Relaxed structures: SnSi11

In SnSi11, one Si atom in 44 (site 7 of 11) was replaced by P or Sb. All runs used one cell of 48 atoms, in which the atoms and the lattice relaxed.

SnSi11 (P3m1), relaxed in r2SCAN (VASP):
{"group": "P3m1", "cell": {"a": 3.913, "c": 19.186}, "sites": [["Si", "1a", 0, 0, 0.077], ["Si", "1a", 0, 0, 0.4668], ["Si", "1a", 0, 0, 0.5897], ["Si", "1a", 0, 0, 0.9541], ["Si", "1b", "1/3", "2/3", 0.4276], ["Si", "1b", "1/3", "2/3", 0.7917], ["Si", "1b", "1/3", "2/3", 0.9145], ["Si", "1c", "2/3", "1/3", 0.1164], ["Si", "1c", "2/3", "1/3", 0.2381], ["Si", "1c", "2/3", "1/3", 0.6293], ["Si", "1c", "2/3", "1/3", 0.7521], ["Sn", "1b", "1/3", "2/3", 0.2926]]}

SnSi11 (P3m1), relaxed in PBE (VASP):
{"group": "P3m1", "cell": {"a": 3.934, "c": 19.292}, "sites": [["Si", "1a", 0, 0, 0.1157], ["Si", "1a", 0, 0, 0.2374], ["Si", "1a", 0, 0, 0.6296], ["Si", "1a", 0, 0, 0.7523], ["Si", "1b", "1/3", "2/3", 0.0764], ["Si", "1b", "1/3", "2/3", 0.4675], ["Si", "1b", "1/3", "2/3", 0.5903], ["Si", "1b", "1/3", "2/3", 0.9536], ["Si", "1c", "2/3", "1/3", 0.4284], ["Si", "1c", "2/3", "1/3", 0.7915], ["Si", "1c", "2/3", "1/3", 0.9142], ["Sn", "1c", "2/3", "1/3", 0.2931]]}

P substituting for Si (site 7 of 11) in SnSi11 (P3m1), 1 in 44, spin-polarized, relaxed in r2SCAN (VASP):
{"group": "P3m1", "cell": {"a": 7.83, "c": 19.066}, "sites": [["P", "1a", 0, 0, 0.4091], ["Si", "1a", 0, 0, 0.0465], ["Si", "1a", 0, 0, 0.5307], ["Si", "1a", 0, 0, 0.9232], ["Si", "1b", "1/3", "2/3", 0.2481], ["Si", "1b", "1/3", "2/3", 0.3708], ["Si", "1b", "1/3", "2/3", 0.7597], ["Si", "1b", "1/3", "2/3", 0.8828], ["Si", "1c", "2/3", "1/3", 0.0873], ["Si", "1c", "2/3", "1/3", 0.2116], ["Si", "1c", "2/3", "1/3", 0.5718], ["Si", "3d", 0.0001, 0.5001, 0.9232], ["Si", "3d", 0.0026, 0.5013, 0.4104], ["Si", "3d", 0.1664, 0.3329, 0.57], ["Si", "3d", 0.1665, 0.333, 0.0859], ["Si", "3d", 0.167, 0.334, 0.2093], ["Si", "3d", 0.3312, 0.1656, 0.2486], ["Si", "3d", 0.3332, 0.1666, 0.8838], ["Si", "3d", 0.3333, 0.1666, 0.7615], ["Si", "3d", 0.3347, 0.1673, 0.3718], ["Si", "3d", 0.5001, 0.0003, 0.0469], ["Si", "3d", 0.5004, 0.0008, 0.533], ["Sn", "1c", "2/3", "1/3", 0.7071], ["Sn", "3d", 0.1656, 0.3312, 0.7061]]}

P substituting for Si (site 7 of 11) in SnSi11 (P3m1), 1 in 44, spin-polarized, relaxed in PBE (VASP):
{"group": "P3m1", "cell": {"a": 7.874, "c": 19.171}, "sites": [["P", "1a", 0, 0, 0.4086], ["Si", "1a", 0, 0, 0.0469], ["Si", "1a", 0, 0, 0.5302], ["Si", "1a", 0, 0, 0.9236], ["Si", "1b", "1/3", "2/3", 0.248], ["Si", "1b", "1/3", "2/3", 0.3707], ["Si", "1b", "1/3", "2/3", 0.76], ["Si", "1b", "1/3", "2/3", 0.8832], ["Si", "1c", "2/3", "1/3", 0.0875], ["Si", "1c", "2/3", "1/3", 0.2118], ["Si", "1c", "2/3", "1/3", 0.5712], ["Si", "3d", 0.0002, 0.5001, 0.9236], ["Si", "3d", 0.0025, 0.5013, 0.41], ["Si", "3d", 0.1664, 0.3327, 0.5693], ["Si", "3d", 0.1665, 0.333, 0.0862], ["Si", "3d", 0.167, 0.3339, 0.2095], ["Si", "3d", 0.3314, 0.1657, 0.2486], ["Si", "3d", 0.3332, 0.1666, 0.8843], ["Si", "3d", 0.3333, 0.1666, 0.762], ["Si", "3d", 0.3351, 0.1675, 0.3718], ["Si", "3d", 0.5002, 0.0003, 0.0472], ["Si", "3d", 0.5004, 0.0009, 0.5325], ["Sn", "1c", "2/3", "1/3", 0.7068], ["Sn", "3d", 0.1656, 0.3311, 0.7057]]}

Sb substituting for Si (site 7 of 11) in SnSi11 (P3m1), 1 in 44, relaxed in r2SCAN (VASP):
{"group": "P3m1", "cell": {"a": 7.861, "c": 19.199}, "sites": [["Sb", "1a", 0, 0, 0.409], ["Si", "1a", 0, 0, 0.0463], ["Si", "1a", 0, 0, 0.5434], ["Si", "1a", 0, 0, 0.9233], ["Si", "1b", "1/3", "2/3", 0.2469], ["Si", "1b", "1/3", "2/3", 0.3696], ["Si", "1b", "1/3", "2/3", 0.7635], ["Si", "1b", "1/3", "2/3", 0.8848], ["Si", "1c", "2/3", "1/3", 0.0833], ["Si", "1c", "2/3", "1/3", 0.2053], ["Si", "1c", "2/3", "1/3", 0.5727], ["Si", "3d", 0.0001, 0.5001, 0.9233], ["Si", "3d", 0.0005, 0.5003, 0.046], ["Si", "3d", 0.0028, 0.5014, 0.4106], ["Si", "3d", 0.1667, 0.3334, 0.0853], ["Si", "3d", 0.1672, 0.3344, 0.2081], ["Si", "3d", 0.1688, 0.3377, 0.5741], ["Si", "3d", 0.3333, 0.1667, 0.8842], ["Si", "3d", 0.3336, 0.1668, 0.7624], ["Si", "3d", 0.3356, 0.1678, 0.2448], ["Si", "3d", 0.3593, 0.1796, 0.3666], ["Si", "3d", 0.5006, 0.0012, 0.5336], ["Sn", "1c", "2/3", "1/3", 0.7081], ["Sn", "3d", 0.1672, 0.3344, 0.709]]}

Sb substituting for Si (site 7 of 11) in SnSi11 (P3m1), 1 in 44, relaxed in PBE (VASP):
{"group": "P3m1", "cell": {"a": 7.908, "c": 19.306}, "sites": [["Sb", "1a", 0, 0, 0.4088], ["Si", "1a", 0, 0, 0.0465], ["Si", "1a", 0, 0, 0.5435], ["Si", "1a", 0, 0, 0.9236], ["Si", "1b", "1/3", "2/3", 0.2467], ["Si", "1b", "1/3", "2/3", 0.3693], ["Si", "1b", "1/3", "2/3", 0.764], ["Si", "1b", "1/3", "2/3", 0.8852], ["Si", "1c", "2/3", "1/3", 0.0833], ["Si", "1c", "2/3", "1/3", 0.2053], ["Si", "1c", "2/3", "1/3", 0.5724], ["Si", "3d", 0.0001, 0.5, 0.9236], ["Si", "3d", 0.0005, 0.5002, 0.0462], ["Si", "3d", 0.0029, 0.5014, 0.4104], ["Si", "3d", 0.1667, 0.3334, 0.0853], ["Si", "3d", 0.1673, 0.3345, 0.2081], ["Si", "3d", 0.1689, 0.3378, 0.5738], ["Si", "3d", 0.3333, 0.1667, 0.8846], ["Si", "3d", 0.3336, 0.1668, 0.7627], ["Si", "3d", 0.3357, 0.1679, 0.2445], ["Si", "3d", 0.3601, 0.1801, 0.3663], ["Si", "3d", 0.5007, 0.0013, 0.5333], ["Sn", "1c", "2/3", "1/3", 0.7082], ["Sn", "3d", 0.1673, 0.3346, 0.7091]]}
